Relaxed structures: Mg2Ta2O7

In Mg2Ta2O7, every Ta atom was replaced by As or Nb. Each began in the structure of Mg2Ta2O7, and the atoms and the lattice relaxed within its symmetry.

Mg2As2O7 (C2/m), relaxed in r2SCAN (VASP):
{"group": "C2/m", "cell": {"a": 6.53, "b": 8.537, "c": 4.783, "beta": 103.19}, "sites": [["As", "4i", 0.2361, 0, 0.4006], ["Mg", "4g", 0, 0.3109, 0], ["O", "2c", 0, 0, 0.5], ["O", "4i", 0.0953, 0.5, 0.2737], ["O", "8j", 0.2343, 0.165, 0.2084]]}

Mg2As2O7 (C2/m), held on the lattice of Mg2Ta2O7, relaxed in r2SCAN (VASP):
{"group": "C2/m", "cell": {"a": 6.553, "b": 8.749, "c": 5.295, "beta": 101.41}, "sites": [["As", "4i", 0.2382, 0, 0.3995], ["Mg", "4g", 0, 0.3081, 0], ["O", "2c", 0, 0, 0.5], ["O", "4i", 0.1015, 0.5, 0.3001], ["O", "8j", 0.2332, 0.1588, 0.2087]]}

Mg2As2O7 (C2/m), held on the lattice of Mg2Ta2O7, relaxed in PBEsol (VASP):
{"group": "C2/m", "cell": {"a": 6.534, "b": 8.773, "c": 5.297, "beta": 101.03}, "sites": [["As", "4i", 0.2421, 0, 0.3969], ["Mg", "4g", 0, 0.307, 0], ["O", "2c", 0, 0, 0.5], ["O", "4i", 0.0964, 0.5, 0.2998], ["O", "8j", 0.2346, 0.1602, 0.2055]]}
